Tetragonal Ba2CuO2F2 from first principles

The starting structure is a calculated one from the Open Quantum Materials Database.

VASP relaxed the cell in r2SCAN, with PBE PAW potentials (O, F, Cu, Ba_sv_GW), a 520 eV cutoff, Gaussian smearing of 0.1 eV. A copy was also relaxed with PBEsol (VASP) and the machine-learned potential SevenNet-l3i5.

Computing times, on virtual CPUs of a shared AMD EPYC server
Method | k-points | One run
r2SCAN (VASP) | 10×10×10 | not given
r2SCAN (GPAW) | 10×10×10 | 26 min on 8 CPUs
PBEsol (VASP) | 10×10×10 | not given
TM (VASP) | 10×10×10 | not given
MS2 (VASP) | 10×10×10 | not given
HSE06 (VASP) | 8×8×8 | not given
SevenNet-l3i5 | n/a | under 1 s on 1 CPU
PBEsol+DMFT (w2dynamics) | 10×10×10 | not given
One run is the wall time to compute the 7-atom cell from scratch, at fixed geometry with those k-points, plus any analysis of its bands, orbitals and charges, which differs between methods. HSE06 (VASP) takes its exact exchange from every second k-point along each axis. DMFT's k-points and times are for primitive cells, which can have fewer atoms, and one run covers its bands and all the iterations of its loop.

The density of states is a broadened average over interpolated bands, and can be 20% or more from the value at the Fermi level itself. The k-mesh alone can make changes of about 3% in the density of states, so its trend here is hardly resolved.

The crystal is tetragonal (I4/mmm). Its primitive cell in extended XYZ format, in Å:
7
Lattice="0 -3.9131 0 -3.9131 0 0 1.9565 -1.9565 -7.3028" pbc="T T T"
O 0 -1.957 0
O -1.957 0 0
F -1.957 -1.957 -4.603
F 0 -3.913 -2.7
Cu 0 0 0
Ba -1.957 -1.957 -1.878
Ba 0 -3.913 -5.425

At 0 K, SevenNet-l3i5 finds no imaginary vibration in a supercell of 28 atoms.

Property | Method and value
Formation energy (eV/atom) | r2SCAN gives −2.877, PBEsol gives −2.672, SevenNet-l3i5 gives −2.590
Volume per atom (Å³) | r2SCAN gives 15.97, PBEsol gives 15.60, SevenNet-l3i5 gives 16.56
Bulk modulus (GPa) | SevenNet-l3i5 gives 76
Density of states at E_F (states/eV per atom) | r2SCAN gives 0.11, PBEsol gives 0.11

It has no band gap in r2SCAN, and the states at the Fermi level are mainly Cu d and O p. It has none in HSE06 either. Dynamical mean-field theory (PBEsol+DMFT in w2dynamics; U = 9.4 eV and J = 0.98 eV on Cu d; a static U of 12 eV on F p and 8 eV on O p) describes the paramagnet at 600 K. Such results depend on U and J, and a gap is typically 0.6 eV off. The paramagnet is an insulator, whose states are 65% Cu d just below the gap and 78% just above. It has a gap of about 0.9 eV and unscreened d moments of up to 0.8 μB.